Relaxed structures: ZnSe

A uniaxial stress strained ZnSe along [0001]. Positive strain is tensile. The atoms and the rest of the lattice relaxed, so that the only stress is the imposed one.

ZnSe (P63mc), -0.5% uniaxial strain along [0001], relaxed in PBEsol (Quantum ESPRESSO):
{"group": "P6_3mc", "cell": {"a": 3.979, "c": 6.497}, "sites": [["Se", "2b", "1/3", "2/3", 0.3751], ["Zn", "2b", "1/3", "2/3", 0.9999]]}

ZnSe (P63mc), +0.5% uniaxial strain along [0001], relaxed in PBEsol (Quantum ESPRESSO):
{"group": "P6_3mc", "cell": {"a": 3.968, "c": 6.563}, "sites": [["Se", "2b", "1/3", "2/3", 0.3739], ["Zn", "2b", "1/3", "2/3", 0.0011]]}

ZnSe (P63mc), +1% uniaxial strain along [0001], relaxed in PBEsol (Quantum ESPRESSO):
{"group": "P6_3mc", "cell": {"a": 3.964, "c": 6.595}, "sites": [["Se", "2b", "1/3", "2/3", 0.3734], ["Zn", "2b", "1/3", "2/3", 0.0016]]}

ZnSe (P63mc), +1% uniaxial strain along [0001], other dimensions held, relaxed in PBEsol (Quantum ESPRESSO):
{"group": "P6_3mc", "cell": {"a": 3.974, "c": 6.595}, "sites": [["Se", "2b", "1/3", "2/3", 0.3737], ["Zn", "2b", "1/3", "2/3", 0.0013]]}
